Relaxed structures: MoRu3Al2

Films of MoRu3Al2 with (110) faces were cut to different thicknesses. Each has the bulk's composition, and bare surfaces. The in-plane lattice was held at the bulk's, and all atoms relaxed.

The (110) surface of MoRu3Al2 (P4/mmm), 4.2 Å film, relaxed in r2SCAN:
12
Lattice="9.1405 0 0 0 4.2492 0 0 0 15.108" pbc="T T F"
Mo 0 2.125 6.435
Ru 4.57 0 6.492
Al 3.1 2.125 6.516
Al 6.041 2.125 6.516
Ru 1.446 0 6.612
Ru 7.694 0 6.612
Ru 1.446 2.125 8.496
Ru 7.694 2.125 8.496
Al 3.1 0 8.592
Al 6.041 0 8.592
Ru 4.57 2.125 8.616
Mo 0 0 8.673

The (110) surface of MoRu3Al2 (P4/mmm), 4.2 Å film, relaxed in PBEsol:
12
Lattice="9.1516 0 0 0 4.2237 0 0 0 15.108" pbc="T T F"
Mo 0 2.112 6.429
Ru 4.576 0 6.514
Al 3.097 2.112 6.486
Al 6.055 2.112 6.486
Ru 1.445 0 6.62
Ru 7.706 0 6.62
Ru 1.445 2.112 8.488
Ru 7.706 2.112 8.488
Al 3.097 0 8.622
Al 6.055 0 8.622
Ru 4.576 2.112 8.594
Mo 0 0 8.679

The (110) surface of MoRu3Al2 (P4/mmm), 6.3 Å film, relaxed in r2SCAN:
18
Lattice="9.1405 0 0 0 4.2492 0 0 0 17.216" pbc="T T F"
Mo 0 2.125 6.412
Ru 4.57 0 6.504
Al 3.072 2.125 6.464
Al 6.068 2.125 6.464
Ru 1.517 0 6.599
Ru 7.623 0 6.599
Mo 0 0 8.608
Al 3.154 0 8.608
Al 5.987 0 8.608
Ru 1.483 2.125 8.608
Ru 4.57 2.125 8.608
Ru 7.658 2.125 8.608
Ru 1.517 0 10.617
Ru 7.623 0 10.617
Ru 4.57 0 10.712
Mo 0 2.125 10.804
Al 3.072 2.125 10.752
Al 6.068 2.125 10.752

The (110) surface of MoRu3Al2 (P4/mmm), 6.3 Å film, relaxed in PBEsol:
18
Lattice="9.1516 0 0 0 4.2237 0 0 0 17.216" pbc="T T F"
Al 3.115 2.112 6.402
Al 6.036 2.112 6.402
Ru 4.576 0 6.504
Ru 1.575 0 6.592
Ru 7.576 0 6.592
Mo 0 2.112 6.729
Mo 0 0 8.608
Al 3.173 0 8.608
Al 5.978 0 8.608
Ru 1.676 2.112 8.608
Ru 4.576 2.112 8.608
Ru 7.475 2.112 8.608
Mo 0 2.112 10.487
Ru 1.575 0 10.624
Ru 7.576 0 10.624
Ru 4.576 0 10.712
Al 3.115 2.112 10.814
Al 6.036 2.112 10.814

The (110) surface of MoRu3Al2 (P4/mmm), 8.4 Å film, relaxed in r2SCAN:
24
Lattice="9.1405 0 0 0 4.2492 0 0 0 19.324" pbc="T T F"
Mo 0 2.125 6.359
Ru 4.57 0 6.477
Al 3.068 2.125 6.456
Al 6.073 2.125 6.456
Ru 1.52 0 6.586
Ru 7.62 0 6.586
Mo 0 0 8.521
Al 3.152 0 8.591
Al 5.988 0 8.591
Ru 1.502 2.125 8.607
Ru 4.57 2.125 8.607
Ru 7.639 2.125 8.607
Ru 1.502 0 10.717
Ru 4.57 0 10.717
Ru 7.639 0 10.717
Al 3.152 2.125 10.733
Al 5.988 2.125 10.733
Mo 0 2.125 10.803
Ru 1.52 2.125 12.738
Ru 7.62 2.125 12.738
Ru 4.57 2.125 12.847
Al 3.068 0 12.868
Al 6.073 0 12.868
Mo 0 0 12.965

The (110) surface of MoRu3Al2 (P4/mmm), 8.4 Å film, relaxed in PBEsol:
24
Lattice="9.1516 0 0 0 4.2237 0 0 0 19.324" pbc="T T F"
Al 3.085 2.112 6.413
Al 6.067 2.112 6.413
Ru 4.576 0 6.477
Ru 1.556 0 6.602
Ru 7.596 0 6.602
Mo 0 2.112 6.661
Mo 0 0 8.636
Al 3.175 0 8.581
Al 5.977 0 8.581
Ru 1.619 2.112 8.625
Ru 4.576 2.112 8.595
Ru 7.533 2.112 8.625
Ru 1.619 0 10.699
Ru 4.576 0 10.729
Ru 7.533 0 10.699
Mo 0 2.112 10.688
Al 3.175 2.112 10.743
Al 5.977 2.112 10.743
Mo 0 0 12.663
Ru 1.556 2.112 12.722
Ru 7.596 2.112 12.722
Ru 4.576 2.112 12.847
Al 3.085 0 12.911
Al 6.067 0 12.911
